Relaxed structures: Ba2RhNi2

Films of Ba2RhNi2 with (11-20) faces were cut to different thicknesses. Each has the bulk's composition, and bare surfaces. Indices refer to the conventional cell of the ordered crystal (R-3m). The in-plane lattice was held at the bulk's, and all atoms relaxed.

Ba2RhNi2 (R-3m), relaxed in r2SCAN:
{"group": "R-3m", "cell": {"a": 4.261, "c": 28.056}, "sites": [["Ba", "6c", 0, 0, 0.4212], ["Ni", "6c", 0, 0, 0.3227], ["Rh", "3a", 0, 0, 0]]}

The (11-20) surface of Ba2RhNi2 (R-3m), 4.2 Å film, relaxed in PBEsol:
10
Lattice="9.5094 0.0003 0 -1.882 7.0811 0 0 0 15.1151" pbc="T T F"
Ba 7.041 0.889 6.15
Ba 0.587 6.192 6.15
Ni 0.098 1.332 6.572
Rh -0.941 3.541 6.59
Ni 7.529 5.75 6.572
Rh 0 0 8.525
Ni 8.47 2.209 8.543
Ni -0.843 4.872 8.543
Ba 1.528 2.652 8.965
Ba 6.1 4.43 8.965

The (11-20) surface of Ba2RhNi2 (R-3m), 4.2 Å film, relaxed in r2SCAN:
10
Lattice="9.6773 0.0269 0 -1.8955 7.1318 0 0 0 15.1151" pbc="T T F"
Ba 7.161 0.985 6.082
Ba 0.621 6.174 6.082
Ni 0.069 1.33 6.57
Rh -0.948 3.566 6.592
Ni 7.712 5.828 6.57
Rh 0 0 8.523
Ni 8.66 2.262 8.545
Ni -0.878 4.896 8.545
Ba 1.569 2.608 9.033
Ba 6.213 4.551 9.033

The (11-20) surface of Ba2RhNi2 (R-3m), 6.3 Å film, relaxed in PBEsol:
15
Lattice="9.5094 0.0003 0 -1.882 7.0811 0 0 0 17.2302" pbc="T T F"
Ba 7.046 0.78 6.206
Ba 0.581 6.302 6.206
Ni 0.071 1.299 6.599
Rh -0.941 3.541 6.59
Ni 7.556 5.783 6.599
Rh 0 0 8.615
Ni 8.549 2.252 8.615
Ba 1.73 2.903 8.615
Ba 5.897 4.178 8.615
Ni -0.922 4.83 8.615
Ni 0.071 1.299 10.631
Rh -0.941 3.541 10.64
Ni 7.556 5.783 10.631
Ba 7.046 0.78 11.024
Ba 0.581 6.302 11.024

The (11-20) surface of Ba2RhNi2 (R-3m), 6.3 Å film, relaxed in r2SCAN:
15
Lattice="9.6773 0.0269 0 -1.8955 7.1318 0 0 0 17.2302" pbc="T T F"
Ba 7.176 0.804 6.131
Ba 0.606 6.355 6.131
Ni 0.031 1.306 6.595
Rh -0.948 3.566 6.593
Ni 7.751 5.853 6.595
Rh 0 0 8.615
Ni 8.729 2.298 8.615
Ba 1.78 2.92 8.615
Ba 6.002 4.239 8.615
Ni -0.947 4.86 8.615
Ni 0.031 1.306 10.635
Rh -0.948 3.566 10.637
Ni 7.751 5.853 10.635
Ba 7.176 0.804 11.1
Ba 0.606 6.355 11.1

The (11-20) surface of Ba2RhNi2 (R-3m), 8.5 Å film, relaxed in PBEsol:
20
Lattice="9.5094 0.0003 0 -1.882 7.0811 0 0 0 19.3453" pbc="T T F"
Ba 7.092 0.778 6.151
Ba 0.535 6.303 6.151
Ni 0.122 1.331 6.618
Rh -0.941 3.541 6.608
Ni 7.505 5.751 6.618
Rh 0 0 8.606
Ni 8.583 2.266 8.646
Ba 1.738 2.945 8.605
Ba 5.889 4.136 8.605
Ni -0.956 4.815 8.646
Ba 6.83 0.596 10.74
Ni -0.015 1.275 10.699
Rh -0.941 3.541 10.74
Ni 7.642 5.807 10.699
Ba 0.797 6.486 10.74
Rh 0 0 12.737
Ni 8.446 2.21 12.728
Ni -0.819 4.871 12.728
Ba 1.476 2.762 13.194
Ba 6.151 4.319 13.194

The (11-20) surface of Ba2RhNi2 (R-3m), 8.5 Å film, relaxed in r2SCAN:
20
Lattice="9.6773 0.0269 0 -1.8955 7.1318 0 0 0 19.3453" pbc="T T F"
Ba 7.246 0.789 6.06
Ba 0.536 6.37 6.06
Ni 0.104 1.35 6.617
Rh -0.948 3.566 6.61
Ni 7.678 5.808 6.617
Rh 0 0 8.599
Ni 8.765 2.31 8.644
Ba 1.783 2.985 8.595
Ba 5.999 4.174 8.595
Ni -0.983 4.848 8.644
Ni -0.035 1.283 10.701
Rh -0.948 3.566 10.747
Ni 7.817 5.876 10.701
Ba 6.947 0.608 10.75
Ba 0.835 6.551 10.75
Rh 0 0 12.735
Ni 8.626 2.243 12.728
Ni -0.844 4.916 12.728
Ba 1.484 2.804 13.285
Ba 6.298 4.355 13.285
